Relaxed structures: YNiZn3

Films of YNiZn3 with (010) faces were cut to different thicknesses. Each has the bulk's composition, and bare surfaces. Indices refer to the conventional cell of the ordered crystal (P21/m). The in-plane lattice was held at the bulk's, and all atoms relaxed.

The (010) surface of YNiZn3 (P21/m), 4.0 Å film, relaxed in PBEsol:
10
Lattice="6.6863 -0.0078 0 -1.4041 6.0771 0 0 0 15.0103" pbc="T T F"
Zn 5.518 1.679 6.247
Y 4.712 4.677 6.454
Zn 2.825 2.049 6.693
Ni 0.625 3.199 6.777
Zn 0.922 5.64 6.881
Zn 4.36 0.429 8.13
Ni 4.657 2.871 8.233
Zn 2.457 4.02 8.317
Y 0.57 1.393 8.557
Zn -0.235 4.39 8.763

The (010) surface of YNiZn3 (P21/m), 4.0 Å film, relaxed in r2SCAN:
10
Lattice="6.7072 0.0017 0 -1.3998 6.1182 0 0 0 15.0103" pbc="T T F"
Zn 5.553 1.705 6.245
Y 4.739 4.723 6.415
Zn 2.826 2.056 6.709
Ni 0.633 3.216 6.804
Zn 0.93 5.672 6.914
Zn 4.377 0.448 8.097
Ni 4.674 2.904 8.206
Zn 2.481 4.064 8.302
Y 0.569 1.397 8.596
Zn -0.246 4.415 8.765

The (010) surface of YNiZn3 (P21/m), 6.0 Å film, relaxed in PBEsol:
15
Lattice="6.6863 -0.0078 0 -1.4041 6.0771 0 0 0 17.0206" pbc="T T F"
Zn 5.542 1.966 6.512
Zn 3.023 1.987 6.571
Ni 0.929 3.178 6.573
Y 4.364 4.822 6.596
Zn 1.061 5.569 6.727
Zn 4.287 0.475 8.51
Y 0.863 1.332 8.51
Ni 4.381 2.904 8.51
Zn 2.268 4.013 8.51
Zn -0.262 4.195 8.51
Zn 1.061 5.569 10.294
Ni 0.929 3.178 10.447
Y 4.364 4.822 10.424
Zn 3.023 1.987 10.45
Zn 5.542 1.966 10.508

The (010) surface of YNiZn3 (P21/m), 6.0 Å film, relaxed in r2SCAN:
15
Lattice="6.7072 0.0017 0 -1.3998 6.1182 0 0 0 17.0206" pbc="T T F"
Zn 3.052 1.982 6.549
Zn 5.573 2.028 6.515
Ni 0.961 3.196 6.557
Y 4.355 4.874 6.574
Zn 1.073 5.587 6.719
Zn 4.285 0.498 8.51
Y 0.891 1.339 8.51
Ni 4.375 2.931 8.51
Zn 2.266 4.051 8.51
Zn -0.273 4.209 8.51
Zn 1.073 5.587 10.302
Y 4.355 4.874 10.447
Zn 3.052 1.982 10.472
Zn 5.573 2.028 10.505
Ni 0.961 3.196 10.464

The (010) surface of YNiZn3 (P21/m), 8.0 Å film, relaxed in PBEsol:
20
Lattice="6.6863 -0.0078 0 -1.4041 6.0771 0 0 0 19.031" pbc="T T F"
Zn 5.71 2.123 6.427
Zn 3.187 1.847 6.577
Ni 1.188 3.147 6.58
Y 4.175 4.854 6.614
Zn 1.054 5.542 6.711
Zn -0.245 4.185 8.391
Y 0.822 1.314 8.538
Ni 4.446 2.838 8.461
Zn 2.275 3.982 8.641
Zn 4.279 0.456 8.661
Zn 3.007 2.087 10.39
Zn 1.003 5.613 10.37
Y 4.461 4.755 10.493
Zn 5.527 1.884 10.64
Ni 0.836 3.232 10.57
Zn 4.228 0.527 12.32
Y 1.108 1.215 12.417
Ni 4.094 2.922 12.451
Zn 2.095 4.222 12.454
Zn -0.428 3.946 12.604
